Relaxed structures: Mg2Pt2Ga

In Mg2Pt2Ga, a fraction x of the Pt atoms was replaced by Au. Every composition used one cell of 10 atoms with 4 of these sites, and the atoms and the lattice relaxed.

Mg2Pt2Ga (C2/m), relaxed in r2SCAN (our DFT code):
{"group": "C2/m", "cell": {"a": 8.73, "b": 5.517, "c": 4.06, "beta": 117.67}, "sites": [["Ga", "2c", 0, 0, 0.5], ["Mg", "4i", 0.1924, 0.5, 0.693], ["Pt", "4g", 0, 0.2599, 0]]}

Mg2Pt2Ga (C2/m), relaxed in PBEsol (our DFT code):
{"group": "C2/m", "cell": {"a": 8.72, "b": 5.492, "c": 4.055, "beta": 117.61}, "sites": [["Ga", "2c", 0, 0, 0.5], ["Mg", "4i", 0.1929, 0.5, 0.6933], ["Pt", "4g", 0, 0.2603, 0]]}

Mg2Pt2Ga (C2/m), relaxed in SG4 (VASP):
{"group": "C2/m", "cell": {"a": 8.697, "b": 5.484, "c": 4.063, "beta": 117.78}, "sites": [["Ga", "2c", 0, 0, 0.5], ["Mg", "4i", 0.1929, 0.5, 0.6933], ["Pt", "4g", 0, 0.2605, 0]]}

Mg2Pt2Ga (C2/m), relaxed in HSE06 (our DFT code):
{"group": "C2/m", "cell": {"a": 8.722, "b": 5.53, "c": 4.073, "beta": 117.84}, "sites": [["Ga", "2c", 0, 0, 0.5], ["Mg", "4i", 0.1916, 0.5, 0.6908], ["Pt", "4g", 0, 0.2591, 0]]}

Mg2Pt2Ga (C2/m), relaxed in HSEsol (our DFT code):
{"group": "C2/m", "cell": {"a": 8.671, "b": 5.487, "c": 4.041, "beta": 117.76}, "sites": [["Ga", "2c", 0, 0, 0.5], ["Mg", "4i", 0.1918, 0.5, 0.6926], ["Pt", "4g", 0, 0.259, 0]]}

Mg4Pt3AuGa2 (C2), relaxed in PBEsol (our DFT code):
{"group": "C2", "cell": {"a": 8.854, "b": 5.457, "c": 8.264, "beta": 118.2}, "sites": [["Au", "2a", 0, 0.2708, 0], ["Ga", "4c", 0.0117, 0.9928, 0.7512], ["Mg", "4c", 0.1901, 0.4963, 0.8383], ["Mg", "4c", 0.1946, 0.5044, 0.3553], ["Pt", "2a", 0, 0.755, 0], ["Pt", "2b", 0, 0.2536, 0.5], ["Pt", "2b", 0, 0.7337, 0.5]]}

Mg2PtAuGa (C2/c), relaxed in PBEsol (our DFT code):
{"group": "C2/c", "cell": {"a": 8.933, "b": 5.414, "c": 8.416, "beta": 118.01}, "sites": [["Au", "4e", 0, 0.2741, 0.25], ["Ga", "4a", 0, 0, 0], ["Mg", "8f", 0.1913, 0.4923, 0.0949], ["Pt", "4e", 0, 0.2407, 0.75]]}

Mg2PtAuGa (C2/c), relaxed in SG4 (VASP):
{"group": "C2/c", "cell": {"a": 8.908, "b": 5.406, "c": 8.423, "beta": 118.11}, "sites": [["Au", "4e", 0, 0.2735, 0.25], ["Ga", "4a", 0, 0, 0], ["Mg", "8f", 0.1913, 0.4926, 0.0949], ["Pt", "4e", 0, 0.2416, 0.75]]}

Mg2PtAuGa (C2/c), relaxed in HSE06 (our DFT code):
{"group": "C2/c", "cell": {"a": 8.972, "b": 5.443, "c": 8.468, "beta": 118.12}, "sites": [["Au", "4e", 0, 0.2753, 0.25], ["Ga", "4a", 0, 0, 0], ["Mg", "8f", 0.1905, 0.4908, 0.0942], ["Pt", "4e", 0, 0.2381, 0.75]]}

Mg2PtAuGa (C2/c), relaxed in HSEsol (our DFT code):
{"group": "C2/c", "cell": {"a": 8.91, "b": 5.397, "c": 8.394, "beta": 117.97}, "sites": [["Au", "4e", 0, 0.2741, 0.25], ["Ga", "4a", 0, 0, 0], ["Mg", "8f", 0.1906, 0.4915, 0.0943], ["Pt", "4e", 0, 0.239, 0.75]]}

Mg4PtAu3Ga2 (C2), relaxed in PBEsol (our DFT code):
{"group": "C2", "cell": {"a": 8.914, "b": 5.445, "c": 8.544, "beta": 118.12}, "sites": [["Au", "2a", 0, 0.2662, 0], ["Au", "2b", 0, 0.2535, 0.5], ["Au", "2b", 0, 0.7381, 0.5], ["Ga", "4c", 0.0087, 0.9926, 0.2509], ["Mg", "4c", 0.188, 0.5046, 0.3355], ["Mg", "4c", 0.1927, 0.4979, 0.8538], ["Pt", "2a", 0, 0.752, 0]]}

Mg2Au2Ga (C2/m), relaxed in r2SCAN (our DFT code):
{"group": "C2/m", "cell": {"a": 8.909, "b": 5.608, "c": 4.261, "beta": 118.03}, "sites": [["Au", "4g", 0, 0.2603, 0], ["Ga", "2c", 0, 0, 0.5], ["Mg", "4i", 0.1911, 0.5, 0.6896]]}

Mg2Au2Ga (C2/m), relaxed in PBEsol (our DFT code):
{"group": "C2/m", "cell": {"a": 8.894, "b": 5.588, "c": 4.251, "beta": 118.12}, "sites": [["Au", "4g", 0, 0.2605, 0], ["Ga", "2c", 0, 0, 0.5], ["Mg", "4i", 0.1914, 0.5, 0.6903]]}

Mg2Au2Ga (C2/m), relaxed in SG4 (VASP):
{"group": "C2/m", "cell": {"a": 8.877, "b": 5.571, "c": 4.256, "beta": 118.18}, "sites": [["Au", "4g", 0, 0.2604, 0], ["Ga", "2c", 0, 0, 0.5], ["Mg", "4i", 0.1912, 0.5, 0.6899]]}

Mg2Au2Ga (C2/m), relaxed in HSE06 (our DFT code):
{"group": "C2/m", "cell": {"a": 8.938, "b": 5.614, "c": 4.291, "beta": 118.04}, "sites": [["Au", "4g", 0, 0.2597, 0], ["Ga", "2c", 0, 0, 0.5], ["Mg", "4i", 0.1901, 0.5, 0.6887]]}

Mg2Au2Ga (C2/m), relaxed in HSEsol (our DFT code):
{"group": "C2/m", "cell": {"a": 8.872, "b": 5.554, "c": 4.257, "beta": 118.01}, "sites": [["Au", "4g", 0, 0.2591, 0], ["Ga", "2c", 0, 0, 0.5], ["Mg", "4i", 0.19, 0.5, 0.6883]]}
